Relaxed structures: Co3Cu

Biaxial strain was applied to Co3Cu in the (11-20) plane. Positive strain is tensile. The atoms and the rest of the lattice relaxed, so that the only stress is the imposed one.

Co3Cu (P-3m1), -1.5% biaxial strain in the (11-20) plane, spin-polarized, relaxed in PBEsol (VASP):
{"group": "C2/m", "cell": {"a": 4.202, "b": 2.495, "c": 15.867, "beta": 90.0}, "sites": [["Co", "4i", 0.1693, 0.5, 0.1942], ["Co", "4i", 0.1696, 0.5, 0.4389], ["Co", "4i", 0.1698, 0.5, 0.6851], ["Cu", "4i", 0.1718, 0.5, 0.935]]}

Co3Cu (P-3m1), -0.75% biaxial strain in the (11-20) plane, spin-polarized, relaxed in PBEsol (VASP):
{"group": "C2/m", "cell": {"a": 4.234, "b": 2.478, "c": 15.988, "beta": 90.0}, "sites": [["Co", "4i", 0.1679, 0.5, 0.1946], ["Co", "4i", 0.168, 0.5, 0.685], ["Co", "4i", 0.168, 0.5, 0.4391], ["Cu", "4i", 0.1691, 0.5, 0.9348]]}

Co3Cu (P-3m1), +0.75% biaxial strain in the (11-20) plane, spin-polarized, relaxed in PBEsol (VASP):
{"group": "C2/m", "cell": {"a": 4.298, "b": 2.45, "c": 16.229, "beta": 90.0}, "sites": [["Co", "4i", 0.1654, 0.5, 0.4393], ["Co", "4i", 0.1655, 0.5, 0.6846], ["Co", "4i", 0.1656, 0.5, 0.1953], ["Cu", "4i", 0.1646, 0.5, 0.9345]]}

Co3Cu (P-3m1), +1.5% biaxial strain in the (11-20) plane, spin-polarized, relaxed in PBEsol (VASP):
{"group": "C2/m", "cell": {"a": 4.33, "b": 2.437, "c": 16.35, "beta": 90.0}, "sites": [["Co", "4i", 0.164, 0.5, 0.4394], ["Co", "4i", 0.1643, 0.5, 0.6844], ["Co", "4i", 0.1644, 0.5, 0.1958], ["Cu", "4i", 0.1628, 0.5, 0.9343]]}

Co3Cu (P-3m1), +1.5% biaxial strain in the (11-20) plane, other dimensions held, spin-polarized, relaxed in PBEsol (VASP):
{"group": "C2/m", "cell": {"a": 4.33, "b": 2.463, "c": 16.35, "beta": 90.0}, "sites": [["Co", "4i", 0.1652, 0.5, 0.4395], ["Co", "4i", 0.1654, 0.5, 0.1959], ["Co", "4i", 0.1654, 0.5, 0.6844], ["Cu", "4i", 0.1644, 0.5, 0.9342]]}
